Relaxed structures from a DFT study of Ca on Sn's site in SnO2 (P42/mnm)

They can include metastable forms, forms that only their symmetry keeps from distorting, and reference structures, such as a clean host or a free molecule. Many lattices were held, and may come from another functional.

A supercell with the defect (1 Ca, 48 O and 23 Sn atoms, charge -2), relaxed in r2SCAN:
72
Lattice="9.5296 0 0 0 9.5296 0 0 0 9.6208" pbc="T T T"
Ca -0.001 0.001 0
Sn 4.765 0 0
O 6.212 1.466 0
O 1.553 1.553 0
O 3.349 3.349 0
O 8.063 3.317 0
Sn 0 4.765 0
Sn 4.765 4.765 0
O 1.466 6.213 0
O 6.18 6.181 0
O 7.977 7.977 0
O 3.317 8.063 0
O 3.854 0.93 1.611
Sn 2.392 2.392 1.595
Sn 7.152 2.377 1.621
O 5.693 3.836 1.613
O 0.929 3.854 1.611
O 3.836 5.693 1.613
O 8.6 5.675 1.611
Sn 7.138 7.138 1.595
Sn 2.377 7.152 1.621
O 5.675 8.6 1.611
O 8.546 0.983 1.765
O 0.983 8.546 1.765
Sn 0 0 3.2
Sn 4.765 0 3.211
O 1.475 1.475 3.212
O 6.159 1.501 3.232
O 3.312 3.312 3.21
O 8.028 3.371 3.232
Sn 0 4.765 3.211
Sn 4.765 4.765 3.208
O 1.501 6.159 3.232
O 6.218 6.218 3.21
O 3.37 8.029 3.232
O 8.055 8.055 3.212
O 3.817 0.906 4.81
O 8.602 0.927 4.81
Sn 2.379 2.379 4.81
Sn 7.149 2.38 4.81
O 0.906 3.818 4.811
O 5.684 3.846 4.811
O 3.845 5.684 4.81
O 8.623 5.712 4.81
Sn 2.38 7.149 4.81
Sn 7.151 7.151 4.81
O 0.927 8.602 4.81
O 5.712 8.623 4.81
Sn 0 0 6.421
Sn 4.765 0 6.41
O 1.474 1.475 6.409
O 6.159 1.501 6.389
O 3.312 3.312 6.411
O 8.028 3.37 6.389
Sn 0 4.765 6.41
Sn 4.764 4.765 6.412
O 1.501 6.159 6.389
O 6.217 6.218 6.411
O 3.37 8.029 6.389
O 8.055 8.055 6.408
O 8.546 0.983 7.855
O 0.983 8.547 7.856
O 3.854 0.929 8.009
Sn 2.392 2.392 8.025
Sn 7.152 2.378 8
O 5.693 3.837 8.008
O 0.929 3.854 8.01
O 3.836 5.693 8.008
O 8.6 5.675 8.009
Sn 7.138 7.138 8.025
Sn 2.377 7.153 8
O 5.675 8.6 8.01

A supercell with the defect (1 Ca, 128 O and 63 Sn atoms, charge -2), relaxed in r2SCAN:
192
Lattice="-9.5296 -9.5296 0 9.5296 -9.5296 0 0 -9.5296 12.8278" pbc="T T T"
O -1.47 -15.739 0
Sn 0.001 -14.308 0
O -3.306 -12.837 0
O 1.452 -12.832 0
O -6.21 -10.999 0
O -1.454 -10.984 0
O 3.303 -10.981 0
Sn -4.779 -9.529 0
Sn 0 -9.53 0
Sn 4.779 -9.53 0
O -3.303 -8.078 0
O 1.454 -8.075 0
O 6.21 -8.06 0
O -7.974 -7.974 0
O -6.179 -6.178 0
O -1.452 -6.227 0
O 3.306 -6.223 0
Sn -4.765 -4.765 0
Sn -0.001 -4.751 0
Sn 4.765 -4.765 0
O -3.351 -3.351 0
O 1.47 -3.32 0
O -1.556 -1.555 0
Ca 0 0 0
Sn -2.376 -16.683 1.621
Sn 2.393 -16.666 1.596
O -3.842 -15.218 1.605
O 0.933 -15.19 1.619
O -5.688 -13.371 1.605
O -0.922 -13.355 1.6
O 3.833 -13.363 1.617
Sn -7.154 -11.906 1.621
Sn -2.382 -11.912 1.603
Sn 2.384 -11.913 1.604
Sn 7.137 -11.922 1.597
O -3.826 -10.452 1.6
O 0.924 -10.454 1.604
O 5.66 -10.463 1.619
O -5.661 -8.597 1.619
O -0.924 -8.605 1.604
O 3.826 -8.607 1.6
Sn -2.384 -7.146 1.604
Sn 2.383 -7.147 1.603
O -3.834 -5.696 1.617
O 0.922 -5.704 1.6
O -0.933 -3.869 1.619
O -0.984 -18.075 1.774
O -8.546 -10.514 1.774
Sn 0 -19.059 3.203
O -3.377 -17.554 3.236
O 1.475 -17.584 3.22
O -1.506 -15.682 3.236
O 3.315 -15.744 3.209
Sn -4.765 -14.294 3.211
Sn -0.008 -14.287 3.21
Sn 4.765 -14.294 3.205
O -8.024 -12.907 3.236
O -3.305 -12.835 3.212
O 1.449 -12.826 3.212
O 6.214 -12.845 3.209
O -6.153 -11.035 3.236
O -1.456 -10.985 3.208
O 3.296 -10.978 3.212
O 8.054 -11.005 3.221
Sn -4.757 -9.537 3.21
Sn 0 -9.53 3.207
Sn 4.757 -9.522 3.21
O -3.296 -8.081 3.212
O 1.456 -8.074 3.208
O -1.449 -6.233 3.212
O 3.305 -6.224 3.212
Sn 0.008 -4.772 3.21
O 0.928 -19.988 4.835
O -0.928 -18.131 4.835
O 3.848 -18.134 4.813
Sn -2.383 -16.676 4.81
Sn 2.381 -16.678 4.805
O -3.845 -15.215 4.823
O 0.925 -15.212 4.813
O 5.691 -15.221 4.81
O -5.685 -13.374 4.823
O 3.838 -13.368 4.81
O 8.605 -13.377 4.813
O -0.915 -13.349 4.819
Sn -7.147 -11.912 4.811
Sn -2.381 -11.911 4.815
Sn 2.382 -11.911 4.811
Sn 7.148 -11.911 4.805
O 0.924 -10.454 4.809
O 5.682 -10.455 4.813
O -3.82 -10.445 4.819
O -0.924 -8.605 4.809
O 3.82 -8.614 4.819
Sn -2.381 -7.148 4.811
Sn 2.381 -7.148 4.815
O 0.915 -5.71 4.819
O -1.459 -20.517 6.414
Sn 0 -19.059 6.414
O -3.314 -17.596 6.417
O 1.458 -17.601 6.414
O 6.216 -17.597 6.411
O -6.223 -15.752 6.42
O 3.306 -15.753 6.408
O -1.463 -15.745 6.417
O 8.067 -15.745 6.411
Sn -4.765 -14.294 6.419
Sn 0 -14.294 6.414
Sn 4.765 -14.295 6.409
O -8.067 -12.843 6.417
O -3.306 -12.836 6.42
O 1.463 -12.843 6.411
O 6.223 -12.836 6.408
O -6.216 -10.992 6.417
O -1.458 -10.987 6.414
O 3.314 -10.992 6.411
Sn -4.765 -9.53 6.414
Sn 0 -9.53 6.414
Sn 4.765 -9.53 6.414
O 1.459 -8.071 6.414
Sn 0 -4.765 6.414
O -0.915 -22.879 8.008
Sn -2.381 -21.44 8.013
Sn 2.381 -21.441 8.016
O -3.82 -19.974 8.008
O 0.924 -19.984 8.019
O -5.682 -18.134 8.015
O -0.924 -18.135 8.019
O 3.82 -18.144 8.008
Sn -7.148 -16.677 8.023
Sn -2.382 -16.678 8.016
Sn 2.381 -16.678 8.013
Sn 7.147 -16.676 8.017
O -8.605 -15.212 8.015
O -3.838 -15.221 8.018
O 0.915 -15.239 8.008
O 5.685 -15.215 8.005
O -5.691 -13.368 8.018
O -0.925 -13.377 8.015
O 3.845 -13.374 8.005
Sn -2.381 -11.911 8.023
Sn 2.383 -11.912 8.017
O -3.847 -10.455 8.015
O 0.928 -10.458 7.993
O -0.928 -8.601 7.993
Sn -0.008 -23.817 9.618
O -3.305 -22.365 9.616
O 1.449 -22.355 9.616
O -1.456 -20.515 9.62
O 3.296 -20.507 9.616
Sn -4.757 -19.067 9.618
Sn 0 -19.059 9.621
Sn 4.757 -19.051 9.618
O -8.054 -17.584 9.607
O -3.296 -17.611 9.616
O 1.456 -17.603 9.62
O 6.153 -17.554 9.591
O -1.449 -15.763 9.616
O 3.305 -15.754 9.615
O -6.214 -15.743 9.618
O 8.024 -15.681 9.591
Sn -4.765 -14.294 9.623
Sn 0.008 -14.302 9.618
Sn 4.765 -14.295 9.617
O 1.506 -12.907 9.591
O -3.315 -12.845 9.618
O -1.475 -11.005 9.608
O 3.377 -11.035 9.591
Sn 0 -9.53 9.624
O 8.546 -18.075 11.053
O 0.984 -10.514 11.053
O 0.933 -24.72 11.209
O -0.922 -22.885 11.228
O 3.834 -22.892 11.211
Sn -2.383 -21.442 11.225
Sn 2.384 -21.443 11.224
O -3.826 -19.982 11.228
O 0.924 -19.984 11.224
O 5.661 -19.992 11.209
O -5.66 -18.126 11.209
O -0.924 -18.134 11.224
O 3.826 -18.136 11.228
Sn -7.137 -16.666 11.231
Sn -2.384 -16.675 11.224
Sn 2.382 -16.677 11.225
Sn 7.154 -16.683 11.207
O -3.833 -15.226 11.211
O 0.922 -15.234 11.228
O 5.688 -15.218 11.223
O -0.933 -13.398 11.209
O 3.842 -13.371 11.223
Sn -2.393 -11.922 11.231
Sn 2.376 -11.906 11.207

A supercell with the defect (1 Ca, 48 O and 23 Sn atoms, charge -2), relaxed in HSE06:
72
Lattice="9.5124 0 0 0 9.5124 0 0 0 9.5805" pbc="T T T"
Ca 0 0 0
Sn 4.756 0 0
O 6.203 1.463 0
O 1.554 1.554 0
O 3.344 3.344 0
O 8.049 3.309 0
Sn 0 4.756 0
Sn 4.756 4.756 0
O 1.463 6.203 0
O 6.169 6.169 0
O 3.309 8.049 0
O 7.959 7.959 0
O 3.849 0.927 1.604
Sn 2.388 2.388 1.589
Sn 7.141 2.372 1.614
O 0.927 3.849 1.605
O 5.683 3.83 1.607
O 3.83 5.683 1.607
O 8.585 5.663 1.604
Sn 2.372 7.141 1.614
Sn 7.124 7.124 1.589
O 5.663 8.585 1.605
O 8.53 0.982 1.762
O 0.982 8.53 1.762
Sn 0 0 3.187
Sn 4.756 0 3.198
O 1.474 1.474 3.199
O 6.151 1.497 3.219
O 3.306 3.306 3.196
O 8.016 3.361 3.219
Sn 0 4.756 3.198
Sn 4.756 4.756 3.195
O 1.497 6.151 3.219
O 6.207 6.207 3.196
O 3.361 8.016 3.219
O 8.038 8.038 3.199
O 3.813 0.906 4.79
O 8.588 0.924 4.79
Sn 2.375 2.375 4.79
Sn 7.137 2.375 4.79
O 0.906 3.813 4.79
O 5.673 3.84 4.79
O 3.84 5.673 4.79
O 8.607 5.699 4.79
Sn 2.375 7.137 4.79
Sn 7.138 7.138 4.79
O 0.924 8.588 4.79
O 5.699 8.607 4.79
Sn 0 0 6.394
Sn 4.756 0 6.383
O 1.474 1.474 6.381
O 6.151 1.497 6.361
O 3.305 3.306 6.384
O 8.016 3.361 6.361
Sn 0 4.756 6.383
Sn 4.756 4.756 6.386
O 1.497 6.151 6.361
O 6.207 6.207 6.384
O 3.361 8.016 6.361
O 8.038 8.038 6.381
O 8.53 0.982 7.819
O 0.982 8.53 7.819
O 3.849 0.927 7.976
Sn 2.388 2.388 7.992
Sn 7.141 2.372 7.966
O 0.927 3.849 7.976
O 5.683 3.83 7.973
O 3.83 5.683 7.973
O 8.585 5.663 7.976
Sn 2.372 7.141 7.966
Sn 7.124 7.124 7.992
O 5.663 8.585 7.976

A supercell with the defect (1 Ca, 48 O and 23 Sn atoms, charge -2), relaxed in PBEsol:
72
Lattice="9.5435 0 0 0 9.5435 0 0 0 9.6478" pbc="T T T"
Ca 0 0 0
Sn 4.772 0 0
O 6.224 1.47 0
O 1.551 1.551 0
O 8.074 3.319 0
O 3.352 3.352 0
Sn 0 4.772 0
Sn 4.772 4.772 0
O 1.47 6.224 0
O 6.192 6.192 0
O 7.993 7.992 0
O 3.319 8.074 0
O 3.861 0.929 1.615
Sn 2.395 2.395 1.598
Sn 7.166 2.377 1.626
O 5.701 3.842 1.617
O 0.929 3.861 1.615
O 3.842 5.701 1.617
O 8.615 5.683 1.615
Sn 7.149 7.148 1.598
Sn 2.378 7.166 1.626
O 5.683 8.615 1.615
O 8.566 0.978 1.757
O 0.978 8.565 1.758
Sn 0 0 3.208
Sn 4.772 0 3.22
O 1.478 1.478 3.22
O 6.169 1.506 3.241
O 3.315 3.315 3.218
O 8.037 3.374 3.241
Sn 0 4.772 3.22
Sn 4.772 4.772 3.216
O 1.506 6.169 3.241
O 6.229 6.229 3.218
O 3.374 8.037 3.241
O 8.065 8.065 3.22
O 3.823 0.904 4.824
O 8.617 0.926 4.824
Sn 2.382 2.382 4.824
Sn 7.16 2.383 4.824
O 0.904 3.823 4.824
O 5.691 3.853 4.824
O 3.853 5.691 4.824
O 8.639 5.721 4.824
Sn 2.383 7.16 4.824
Sn 7.161 7.161 4.824
O 0.926 8.617 4.824
O 5.721 8.639 4.824
Sn 0 0 6.44
Sn 4.772 0 6.428
O 1.478 1.478 6.428
O 6.169 1.506 6.407
O 3.314 3.315 6.43
O 8.037 3.374 6.407
Sn 0 4.772 6.428
Sn 4.772 4.772 6.431
O 1.506 6.169 6.407
O 6.229 6.229 6.43
O 3.374 8.037 6.407
O 8.065 8.066 6.428
O 8.565 0.978 7.89
O 0.978 8.566 7.89
O 3.861 0.929 8.032
Sn 2.395 2.395 8.05
Sn 7.166 2.378 8.022
O 5.701 3.842 8.03
O 0.929 3.861 8.033
O 3.842 5.701 8.031
O 8.615 5.683 8.032
Sn 7.148 7.148 8.05
Sn 2.377 7.166 8.022
O 5.683 8.615 8.033
